Monoclinic FePtP6 from first principles

FePtP6 was derived from FePtSb6 (C2/m) by replacing Sb by P.

How was it computed?
The geometry is from r2SCAN (VASP, 450 eV cutoff) under symmetry constraints. Values from PBEsol (VASP) and the machine-learned potential PET-OMat-S follow a separate relaxation.

Computing times, on virtual CPUs of a shared Intel Xeon server
Method | k-points | One run
r2SCAN (VASP) | 5×5×5 | not given
r2SCAN (GPAW) | 5×5×5 | 8.5 min on 6 CPUs
PBEsol (VASP) | 5×5×5 | not given
PET-OMat-S | n/a | under 1 s on 1 CPU
One run is the wall time to compute the 16-atom cell from scratch, at fixed geometry with those k-points, plus any analysis of its bands, orbitals and charges, which differs between methods.

The properties listed below are for a state with no moment on Fe. The formation energy's elemental references include orthorhombic P. The density of states is a broadened average over interpolated bands, and can be 20% or more from the value at the Fermi level itself.

What does the calculation predict?
Property | Method and value
Formation energy (eV/atom) | r2SCAN gives −0.513, PBEsol gives −0.607, PET-OMat-S gives −0.520
Volume per atom (Å³) | r2SCAN gives 15.40, PBEsol gives 15.17, PET-OMat-S gives 15.56
Bulk modulus (GPa) | PET-OMat-S gives 144
Density of states within 0.4 eV of E_F (states/eV per atom) | r2SCAN gives 0.07, PBEsol gives 0.09

It has no band gap in r2SCAN, and the states at the Fermi level are mainly Fe d, Pt d and P p.

What is known of its stability?
At 0 K, PET-OMat-S finds no imaginary vibration in a supercell of 64 atoms.

Where are the atoms?
The crystal is monoclinic (C2/m). Its primitive cell in extended XYZ format, in Å:
16
Lattice="5.5617 -3.9447 -0.0044 5.5617 3.9447 -0.0044 -5.5602 0 5.6188" pbc="T T T"
Fe 2.781 1.972 -0.002
Fe 2.781 -1.972 -0.002
P 0.016 0 1.539
P 5.547 0 4.071
P 1.691 0 0.061
P 3.872 0 5.549
P 0.895 -1.117 4.858
P 4.668 1.117 0.752
P 4.668 -1.117 0.752
P 0.895 1.117 4.858
P 3.49 -2.775 3.673
P 2.073 2.775 1.937
P 2.073 -2.775 1.937
P 3.49 2.775 3.673
Pt 0.001 1.972 2.807
Pt 0.001 -1.972 2.807